Relaxed structures: Co3Al2GeO8

In Co3Al2GeO8, one Co atom in 6 (6-fold site) was replaced by Fe or Ni. All runs used one cell of 28 atoms, in which the atoms and the lattice relaxed.

Fe substituting for Co (6-fold site) in Co3Al2GeO8 (Imm2), 1 in 6, spin-polarized, relaxed in PBEsol:
28
Lattice="-5.5716 0 0.0135 0 -5.834 0 -0.0194 0 8.32" pbc="T T T"
Ge -5.56 0 0.135
O -2.778 -4.425 0.823
O -2.778 -1.409 0.823
Fe -3.987 -2.917 1.043
Co -1.533 -2.917 1.021
O -5.572 -4.358 1.198
O -5.572 -1.476 1.198
Co -2.818 0 2.049
Al -0.031 -4.423 3.128
O -4.256 -2.917 3.127
O -1.341 -2.917 3.124
Al -0.031 -1.411 3.128
O -4.349 0 3.184
O -1.272 0 3.167
Ge -2.794 -2.917 4.293
O -0.014 -4.355 4.989
O -0.014 -1.479 4.989
Co -4.326 0 5.199
Co -1.277 0 5.191
O -2.804 -4.403 5.351
O -2.804 -1.431 5.351
Co -0.017 -2.917 6.179
Al -2.788 -4.346 7.274
O -4.045 -2.917 7.346
O -1.555 -2.917 7.324
Al -2.788 -1.488 7.274
O -4.13 0 7.293
O -1.461 0 7.292

Ni substituting for Co (6-fold site) in Co3Al2GeO8 (Imm2), 1 in 6, spin-polarized, relaxed in PBEsol:
28
Lattice="-5.6206 0 0.0306 0 -5.782 0 -0.0438 0 8.2413" pbc="T T T"
Ge -0.002 0 0.105
O -2.767 -4.25 0.879
O -2.767 -1.532 0.879
Ni -4.183 -2.891 1.021
Co -1.443 -2.891 1.015
O -0.043 -4.285 1.155
O -0.043 -1.497 1.155
Co -2.851 0 1.986
O -1.352 -2.891 3.046
Al -0.028 -4.382 3.096
O -4.321 -2.891 3.1
Al -0.028 -1.4 3.096
O -4.385 0 3.125
O -1.272 0 3.109
Ge -2.832 -2.891 4.223
O -5.64 -4.326 4.978
O -5.64 -1.456 4.978
Co -1.307 0 5.146
Co -4.35 0 5.164
O -2.834 -4.361 5.313
O -2.834 -1.421 5.313
Co -0.059 -2.891 6.125
Al -2.848 -4.289 7.243
Al -2.848 -1.493 7.243
O -4.099 -2.891 7.275
O -1.567 -2.891 7.317
O -4.166 0 7.283
O -1.531 0 7.259
